Relaxed structures: SiO2

Films of SiO2 with (001) faces were cut to different thicknesses. Each has the bulk's composition, and bare surfaces. The in-plane lattice was held at the bulk's, and all atoms relaxed.

The (001) surface of SiO2 (P43212), 5.3 Å film, relaxed in PBE (VASP):
9
Lattice="5.0918 0 0 0 5.0918 0 0 0 17.541" pbc="T T F"
O 3.936 0.688 6.591
Si 4.178 4.463 7.329
O 0.527 3.767 7.571
O 3.106 3.611 8.179
Si 1.601 3.49 8.77
O 1.481 1.985 9.362
O 1.325 4.564 9.97
Si 0.629 0.914 10.212
O 4.404 1.156 10.95

The (001) surface of SiO2 (P43212), 7.1 Å film, relaxed in PBE (VASP):
12
Lattice="5.0918 0 0 0 5.0918 0 0 0 19.3094" pbc="T T F"
O 3.665 0.585 6.502
Si 4.019 4.42 7.293
O 0.411 3.844 7.576
O 2.998 3.519 8.175
Si 1.472 3.475 8.754
O 1.211 1.978 9.319
O 1.335 4.524 9.991
Si 1.074 0.929 10.556
O 4.64 0.973 11.135
O 2.135 1.298 11.734
Si 3.619 1.874 12.016
O 3.973 3.131 12.808

The (001) surface of SiO2 (P43212), 8.8 Å film, relaxed in PBE (VASP):
15
Lattice="5.0918 0 0 0 5.0918 0 0 0 21.0779" pbc="T T F"
O 3.705 0.699 6.479
Si 4.013 4.528 7.28
O 0.381 3.883 7.549
O 2.967 3.69 8.191
Si 1.44 3.564 8.744
O 1.263 2.055 9.309
O 1.198 4.598 9.983
Si 1.025 1.025 10.539
O 4.598 1.198 11.095
O 2.055 1.263 11.769
Si 3.564 1.44 12.333
O 3.69 2.967 12.887
O 3.883 0.381 13.528
Si 4.528 4.013 13.798
O 0.699 3.705 14.599
